Crystal record: Bi5SbSe3Te3 (P3m1)

The starting structure is that of BiTe (P-3m1), with 1/2 of the Te replaced by Se and 1/6 of the Bi replaced by Sb in one ordered arrangement.

Method
Structure relaxed by r2SCAN+rVV10 in our DFT code.

Computing times, on virtual CPUs of a shared Intel Xeon (Granite Rapids) server
Method | k-points | One run
r2SCAN+rVV10 (our DFT code) | 7×7×1 | 71 s on 4 CPUs
r2SCAN+rVV10 (VASP) | 7×7×1 | not given
TPSS (VASP) | 7×7×1 | not given
HSEsol (our DFT code) | 4×4×1 | 3.6 min on 2 CPUs
One run is the wall time to compute the 12-atom cell from scratch, at fixed geometry with those k-points, plus any analysis of its bands, orbitals and charges, which differs between methods.

Structure
data_Bi5SbSe3Te3
_symmetry_space_group_name_H-M 'P3m1'
_symmetry_Int_Tables_number 156
_cell_length_a 4.299
_cell_length_b 4.299
_cell_length_c 23.998
_cell_angle_alpha 90
_cell_angle_beta 90
_cell_angle_gamma 120
loop_
_atom_site_label
_atom_site_fract_x
_atom_site_fract_y
_atom_site_fract_z
Se1 0.6667 0.3333 0.9362
Se2 0.6667 0.3333 0.2045
Se3 0.3333 0.6667 0.7983
Sb1 0.3333 0.6667 0.5367
Te1 0.3333 0.6667 0.0529
Te2 0 0 0.6475
Te3 0 0 0.3538
Bi1 0.3333 0.6667 0.2796
Bi2 0.6667 0.3333 0.721
Bi3 0 0 0.8748
Bi4 0 0 0.1255
Bi5 0.6667 0.3333 0.4695

Properties
Property | r2SCAN+rVV10
Formation energy (eV/atom) | −0.300